Relaxed structures: ScAuSi

In ScAuSi, every Au atom was replaced by Al, Zn or Cd. Each began in the structure of ScAuSi, and the atoms and the lattice relaxed within its symmetry.

ScAuSi (P-6m2), relaxed in PBE (our DFT code):
{"group": "P-6m2", "cell": {"a": 4.255, "c": 6.855}, "sites": [["Au", "2h", "1/3", "2/3", 0.216], ["Sc", "1e", "2/3", "1/3", 0], ["Sc", "1f", "2/3", "1/3", 0.5], ["Si", "2g", 0, 0, 0.2951]]}

ScAuSi (P-6m2), relaxed in LDA (SIESTA):
{"group": "P-6m2", "cell": {"a": 4.188, "c": 6.686}, "sites": [["Au", "2h", "1/3", "2/3", 0.215], ["Sc", "1e", "2/3", "1/3", 0], ["Sc", "1f", "2/3", "1/3", 0.5], ["Si", "2g", 0, 0, 0.2955]]}

ScAlSi (P-6m2), relaxed in PBE (our DFT code):
{"group": "P-6m2", "cell": {"a": 4.119, "c": 3.65}, "sites": [["Al", "1d", "1/3", "2/3", 0.5], ["Sc", "1e", "2/3", "1/3", 0], ["Si", "1b", 0, 0, 0.5]]}

ScAlSi (P-6m2), relaxed in PBEsol (GPAW):
{"group": "P-6m2", "cell": {"a": 4.102, "c": 3.578}, "sites": [["Al", "1f", "2/3", "1/3", 0.5], ["Sc", "1c", "1/3", "2/3", 0], ["Si", "1b", 0, 0, 0.5]]}

ScAlSi (P-6m2), relaxed in r2SCAN (our DFT code):
{"group": "P-6m2", "cell": {"a": 4.099, "c": 3.663}, "sites": [["Al", "1d", "1/3", "2/3", 0.5], ["Sc", "1e", "2/3", "1/3", 0], ["Si", "1b", 0, 0, 0.5]]}

ScZnSi (P-6m2), relaxed in PBEsol (GPAW):
{"group": "P-6m2", "cell": {"a": 4.137, "c": 3.227}, "sites": [["Sc", "1c", "1/3", "2/3", 0], ["Si", "1b", 0, 0, 0.5], ["Zn", "1f", "2/3", "1/3", 0.5]]}

ScCdSi (P-6m2), relaxed in PBEsol (GPAW):
{"group": "P-6m2", "cell": {"a": 4.425, "c": 6.451}, "sites": [["Cd", "2h", "1/3", "2/3", 0.2334], ["Sc", "1e", "2/3", "1/3", 0], ["Sc", "1f", "2/3", "1/3", 0.5], ["Si", "2g", 0, 0, 0.2725]]}

ScCdSi (P-6m2), relaxed in r2SCAN (our DFT code):
{"group": "P-6m2", "cell": {"a": 4.444, "c": 6.61}, "sites": [["Cd", "2h", "1/3", "2/3", 0.2306], ["Sc", "1e", "2/3", "1/3", 0], ["Sc", "1f", "2/3", "1/3", 0.5], ["Si", "2g", 0, 0, 0.2767]]}

ScCdSi (P-6m2), relaxed in LDA (SIESTA):
{"group": "P-6m2", "cell": {"a": 4.403, "c": 6.345}, "sites": [["Cd", "2h", "1/3", "2/3", 0.2312], ["Sc", "1e", "2/3", "1/3", 0], ["Sc", "1f", "2/3", "1/3", 0.5], ["Si", "2g", 0, 0, 0.2762]]}

ScZnSi (P-6m2), held on the lattice of ScAuSi, relaxed in PBE (our DFT code):
{"group": "P-6m2", "cell": {"a": 4.255, "c": 6.855}, "sites": [["Sc", "1e", "2/3", "1/3", 0], ["Sc", "1f", "2/3", "1/3", 0.5], ["Si", "2g", 0, 0, 0.2502], ["Zn", "2h", "1/3", "2/3", 0.2497]]}

ScZnSi (P-6m2), held on the lattice of ScAuSi, relaxed in PBEsol (GPAW):
{"group": "P-6m2", "cell": {"a": 4.218, "c": 6.751}, "sites": [["Sc", "1e", "2/3", "1/3", 0], ["Sc", "1f", "2/3", "1/3", 0.5], ["Si", "2g", 0, 0, 0.2501], ["Zn", "2h", "1/3", "2/3", 0.2498]]}

ScZnSi (P-6m2), held on the lattice of ScAuSi, relaxed in r2SCAN (our DFT code):
{"group": "P-6m2", "cell": {"a": 4.222, "c": 6.871}, "sites": [["Sc", "1e", "2/3", "1/3", 0], ["Sc", "1f", "2/3", "1/3", 0.5], ["Si", "2g", 0, 0, 0.25], ["Zn", "2h", "1/3", "2/3", 0.2501]]}
